Relaxed structures: Ga2AlN3

In Ga2AlN3, every N atom was replaced by P or As. Each began in the structure of Ga2AlN3, and the atoms and the lattice relaxed within its symmetry.

Ga2AlP3 (R3), relaxed in PBE (VASP):
{"group": "R3", "cell": {"a": 6.726, "c": 19.178}, "sites": [["Al", "3a", 0, 0, 0.0002], ["Al", "3a", 0, 0, 0.6668], ["Ga", "3a", 0, 0, 0.3331], ["Ga", "9b", 0.0001, 0.6664, 0.1664], ["P", "3a", 0, 0, 0.2083], ["P", "3a", 0, 0, 0.5421], ["P", "3a", 0, 0, 0.8755], ["P", "9b", 0, 0.6664, 0.3749]]}
